Crystal record: LaGeAlTiO6 (F-43m)

This crystal was built from LaPbAlTiO6 (F-43m) by replacing Pb by Ge.

How was it computed?
Structure relaxed by PBEsol in the program VASP. Also run on that structure: the hybrid HSE06 (VASP). Relaxed separately: the machine-learned potential MACE-MPA-0.

Computing times, on virtual CPUs of a shared server
Method | k-points | One run
PBEsol (VASP) | 5×5×5 | 67 s on 1 CPU
HSE06 (VASP) | 3×3×3 | 8.8 min on 2 CPUs
MACE-MPA-0 | n/a | under 1 s on 1 CPU
One run is the wall time to compute the 10-atom cell from scratch, at fixed geometry with those k-points, plus any analysis of its bands, orbitals and charges, which differs between methods.

A machine-learned potential finds that this structure, once disturbed, distorts and gains at least 92 meV per atom. The HSE06 k-mesh misses a band edge, which was reached by a step of 0.38 eV along the PBEsol bands.

Where are the atoms?
The crystal is cubic (F-43m). Its primitive cell in extended XYZ format, in Å:
10
Lattice="3.7986 -2.686 -2.686 0 0 -5.372 3.7986 2.686 -2.686" pbc="T T T"
O 5.698 -1.324 -9.382
O 5.698 1.324 -6.734
O 5.698 -1.324 -6.734
O 5.698 1.324 -9.382
O 3.826 0 -8.058
O 7.57 0 -8.058
Al 5.698 0 -8.058
Ti 1.899 0 -2.686
La 3.799 0 -5.372
Ge 0 0 0

Ti has 6 O at 1.93 Å; Al has 6 O at 1.87 Å.

What does the calculation predict?
Method | Band gap (eV) | Formation energy (eV/atom) | Volume per atom (Å³) | Highest TO phonon at Γ (cm⁻¹)
PBEsol | 2.55 | −2.790 | 10.96 | 837
HSE06 | 4.08 | n/a | n/a | n/a
MACE-MPA-0 | n/a | −2.803 | 11.32 | 798

In PBEsol the gap is indirect; the valence edge is mainly O p; the conduction edge is mainly Ge p and Ti d.

What is known of its stability?
At 0 K, PBEsol finds it unstable, with imaginary vibration at the zone centre (down to 203i cm⁻¹).